Relaxed structures: HfCoSi3

Films of HfCoSi3 with (100) faces were cut to different thicknesses. Each has the bulk's composition, and bare surfaces. Indices refer to the conventional cell of the ordered crystal (Cmmm). The in-plane lattice was held at the bulk's, and all atoms relaxed.

HfCoSi3 (Cmmm), relaxed in r2SCAN+rVV10:
{"group": "Cmmm", "cell": {"a": 3.811, "b": 20.344, "c": 3.743}, "sites": [["Co", "4j", 0, 0.3866, 0.5], ["Hf", "4i", 0, 0.1716, 0], ["Si", "4i", 0, 0.442, 0], ["Si", "4j", 0, 0.0584, 0.5], ["Si", "4j", 0, 0.2822, 0.5]]}

The (100) surface of HfCoSi3 (Cmmm), 3.8 Å film, relaxed in r2SCAN:
20
Lattice="20.3687 0 0 0 3.7533 0 0 0 14.904" pbc="T T F"
Si 1.201 0 6.148
Si 19.168 0 6.148
Co 2.537 1.877 6.087
Co 17.832 1.877 6.087
Si 4.845 1.877 6.27
Si 15.524 1.877 6.27
Si 8.969 1.877 6.984
Si 11.399 1.877 6.984
Hf 6.737 0 7.127
Hf 13.632 0 7.127
Hf 3.447 0 7.777
Hf 16.921 0 7.777
Si 1.215 1.877 7.92
Si 19.154 1.877 7.92
Si 5.34 1.877 8.634
Si 15.029 1.877 8.634
Si 8.984 0 8.756
Si 11.385 0 8.756
Co 7.647 1.877 8.817
Co 12.721 1.877 8.817

The (100) surface of HfCoSi3 (Cmmm), 3.8 Å film, relaxed in PBEsol:
20
Lattice="20.3554 0 0 0 3.7322 0 0 0 14.904" pbc="T T F"
Si 1.201 0 6.144
Si 19.155 0 6.144
Co 2.541 1.866 6.094
Co 17.815 1.866 6.094
Si 4.847 1.866 6.27
Si 15.508 1.866 6.27
Si 8.956 1.866 6.969
Si 11.399 1.866 6.969
Hf 6.734 0 7.134
Hf 13.621 0 7.134
Hf 3.444 0 7.77
Hf 16.912 0 7.77
Si 1.221 1.866 7.935
Si 19.134 1.866 7.935
Si 5.331 1.866 8.634
Si 15.025 1.866 8.634
Si 8.977 0 8.76
Si 11.379 0 8.76
Co 7.637 1.866 8.81
Co 12.719 1.866 8.81

The (100) surface of HfCoSi3 (Cmmm), 3.8 Å film, relaxed in r2SCAN+rVV10:
20
Lattice="20.343 0 0 0 3.7435 0 0 0 14.904" pbc="T T F"
Si 1.2 0 6.141
Si 19.143 0 6.141
Co 2.534 1.872 6.088
Co 17.809 1.872 6.088
Si 4.841 1.872 6.269
Si 15.502 1.872 6.269
Si 8.957 1.872 6.981
Si 11.386 1.872 6.981
Hf 6.73 0 7.125
Hf 13.613 0 7.125
Hf 3.442 0 7.779
Hf 16.901 0 7.779
Si 1.214 1.872 7.923
Si 19.129 1.872 7.923
Si 5.331 1.872 8.635
Si 15.012 1.872 8.635
Si 8.972 0 8.763
Si 11.372 0 8.763
Co 7.637 1.872 8.816
Co 12.706 1.872 8.816

The (100) surface of HfCoSi3 (Cmmm), 5.7 Å film, relaxed in r2SCAN:
30
Lattice="20.3687 0 0 0 3.7533 0 0 0 16.808" pbc="T T F"
Si 4.657 1.877 6.348
Si 15.712 1.877 6.348
Si 8.963 1.877 6.373
Si 11.406 1.877 6.373
Si 1.234 0 6.474
Si 19.135 0 6.474
Co 2.407 1.877 6.64
Co 17.962 1.877 6.64
Hf 6.815 0 6.68
Hf 13.554 0 6.68
Hf 3.651 0 8.404
Si 9.048 0 8.404
Si 11.32 0 8.404
Hf 16.718 0 8.404
Si 1.158 1.877 8.404
Si 5.745 1.877 8.404
Co 7.888 1.877 8.404
Co 12.481 1.877 8.404
Si 14.624 1.877 8.404
Si 19.211 1.877 8.404
Hf 6.815 0 10.127
Hf 13.554 0 10.127
Co 2.407 1.877 10.168
Co 17.962 1.877 10.168
Si 1.234 0 10.334
Si 19.135 0 10.334
Si 8.963 1.877 10.435
Si 11.406 1.877 10.435
Si 4.657 1.877 10.46
Si 15.712 1.877 10.46

The (100) surface of HfCoSi3 (Cmmm), 5.7 Å film, relaxed in PBEsol:
30
Lattice="20.3554 0 0 0 3.7322 0 0 0 16.808" pbc="T T F"
Si 4.66 1.866 6.343
Si 15.695 1.866 6.343
Si 8.955 1.866 6.387
Si 11.4 1.866 6.387
Si 1.23 0 6.501
Si 19.126 0 6.501
Co 2.421 1.866 6.646
Co 17.934 1.866 6.646
Hf 6.802 0 6.69
Hf 13.554 0 6.69
Hf 3.639 0 8.404
Si 9.042 0 8.404
Si 11.314 0 8.404
Hf 16.717 0 8.404
Si 1.157 1.866 8.404
Si 5.731 1.866 8.404
Co 7.876 1.866 8.404
Co 12.479 1.866 8.404
Si 14.624 1.866 8.404
Si 19.199 1.866 8.404
Hf 6.802 0 10.118
Hf 13.554 0 10.118
Co 2.421 1.866 10.162
Co 17.934 1.866 10.162
Si 1.23 0 10.307
Si 19.126 0 10.307
Si 8.955 1.866 10.421
Si 11.4 1.866 10.421
Si 4.66 1.866 10.465
Si 15.695 1.866 10.465

The (100) surface of HfCoSi3 (Cmmm), 5.7 Å film, relaxed in r2SCAN+rVV10:
30
Lattice="20.343 0 0 0 3.7435 0 0 0 16.808" pbc="T T F"
Si 4.651 1.872 6.346
Si 15.692 1.872 6.346
Si 8.952 1.872 6.374
Si 11.391 1.872 6.374
Si 1.232 0 6.47
Si 19.111 0 6.47
Co 2.406 1.872 6.643
Co 17.937 1.872 6.643
Hf 6.806 0 6.684
Hf 13.538 0 6.684
Hf 3.642 0 8.404
Si 9.037 0 8.404
Si 11.306 0 8.404
Hf 16.701 0 8.404
Si 1.156 1.872 8.404
Si 5.733 1.872 8.404
Co 7.874 1.872 8.404
Co 12.469 1.872 8.404
Si 14.61 1.872 8.404
Si 19.187 1.872 8.404
Hf 6.806 0 10.124
Hf 13.538 0 10.124
Co 2.406 1.872 10.165
Co 17.937 1.872 10.165
Si 1.232 0 10.338
Si 19.111 0 10.338
Si 8.952 1.872 10.434
Si 11.391 1.872 10.434
Si 4.651 1.872 10.461
Si 15.692 1.872 10.461

The (100) surface of HfCoSi3 (Cmmm), 7.6 Å film, relaxed in r2SCAN+rVV10:
40
Lattice="20.343 0 0 0 3.7435 0 0 0 18.712" pbc="T T F"
Si 1.226 0 6.312
Si 19.117 0 6.312
Co 2.454 1.872 6.449
Si 4.731 1.872 6.353
Si 15.612 1.872 6.353
Co 17.889 1.872 6.449
Si 8.942 1.872 6.567
Si 11.401 1.872 6.567
Hf 6.828 0 6.772
Hf 13.515 0 6.772
Hf 3.556 0 8.213
Hf 16.787 0 8.213
Si 1.167 1.872 8.194
Si 19.177 1.872 8.194
Si 9.016 0 8.421
Si 11.327 0 8.421
Si 5.774 1.872 8.449
Si 14.569 1.872 8.449
Co 7.896 1.872 8.653
Co 12.447 1.872 8.653
Co 2.276 1.872 10.059
Co 18.067 1.872 10.059
Si 1.156 0 10.291
Si 19.187 0 10.291
Si 4.397 1.872 10.263
Si 15.946 1.872 10.263
Hf 6.615 0 10.499
Hf 13.728 0 10.499
Si 9.005 1.872 10.518
Si 11.338 1.872 10.518
Hf 3.344 0 11.94
Hf 16.999 0 11.94
Si 1.23 1.872 12.145
Si 19.113 1.872 12.145
Co 7.718 1.872 12.263
Co 12.625 1.872 12.263
Si 8.946 0 12.4
Si 11.397 0 12.4
Si 5.44 1.872 12.359
Si 14.903 1.872 12.359
